Computed properties of ScAuAg2 (I4/mmm)

The starting structure is a calculated one from the Alexandria database (agm003166437).

Our DFT code relaxed the cell in PBEsol, with our DFT code's soft PAW datasets, plane waves to 420 eV, Gaussian smearing of 0.1 eV. A copy was also relaxed with the hybrid HSE06 (our DFT code).

Computing times, on virtual CPUs of a shared AMD EPYC server
Method | k-points | One run
PBEsol (our DFT code) | 12×12×12 | 31 s on 1 CPU
MS-B86bl (VASP) | 12×12×12 | not given
rSCAN (VASP) | 12×12×12 | not given
HSE06 (our DFT code) | 10×10×10 | 34 s on 8 CPUs
HISS (our DFT code) | 10×10×10 | 36 s on 8 CPUs
One run is the wall time to compute the 4-atom cell from scratch, at fixed geometry with those k-points, plus any analysis of its bands, orbitals and charges, which differs between methods.

The plasma energy is the unscreened one, from the bands' slopes on the Fermi surface, which was sampled on a fine grid of its own, and not on the k-mesh. It is not the plasmon's energy, which is shifted by transitions between bands. Among metals that have been measured, Drude fits to optical data mostly come within 10% of such values for simple and noble metals. They are up to about 40% lower for transition metals and their compounds, and lower still for strongly correlated ones. The mean over directions is a root mean square, and can be far from the value in any one direction: here the values in the basal plane and along c differ by a factor of up to 1.7. Spin-orbit coupling can matter with Au: in tests on metals with 5d elements, it lowered the plasma energy by 5% typically and 17% at most. The resistivity is only the part that phonons cause in a perfect, ordered crystal, by the Boltzmann equation with harmonic phonons and no thermal expansion. In tests, half of 74 compounds measured 1.1 to 2 times r2SCAN's value, or 1.2 to 2.1 times PBEsol's, in part from their defects. A quarter measured more, carbides often several times as much, and a few about a third less than was computed. Spin-orbit coupling is left out, and can matter with Au: in tests with Ta, W, Re, Ir and Pt, leaving it out put the resistivity 4 to 36% low. The mean over directions is the inverse of the mean conductivity, and is near a polycrystal's value. HSE06 tends to make a metal's bands too wide and its moments too large, so a GGA is often nearer to measurement.

data_ScAuAg2
_symmetry_space_group_name_H-M 'I4/mmm'
_symmetry_Int_Tables_number 139
_cell_length_a 4.074
_cell_length_b 4.074
_cell_length_c 8.382
_cell_angle_alpha 90
_cell_angle_beta 90
_cell_angle_gamma 90
loop_
_atom_site_label
_atom_site_fract_x
_atom_site_fract_y
_atom_site_fract_z
Sc1 0 0 0
Ag1 0 0.5 0.25
Au1 0 0 0.5

At 0 K, PBEsol finds no imaginary vibration in a supercell of 500 atoms.

Property | PBEsol | HSE06
Formation energy (eV/atom) | −0.412 | −0.385
Volume per atom (Å³) | 17.39 | 18.14
Resistivity from phonons at 300 K (mean over directions), in μΩ cm | 13.0 | n/a
Drude plasma energy (mean over directions), in eV | 4.49 | n/a

It has no band gap in PBEsol. It has none in HSE06 or HISS either.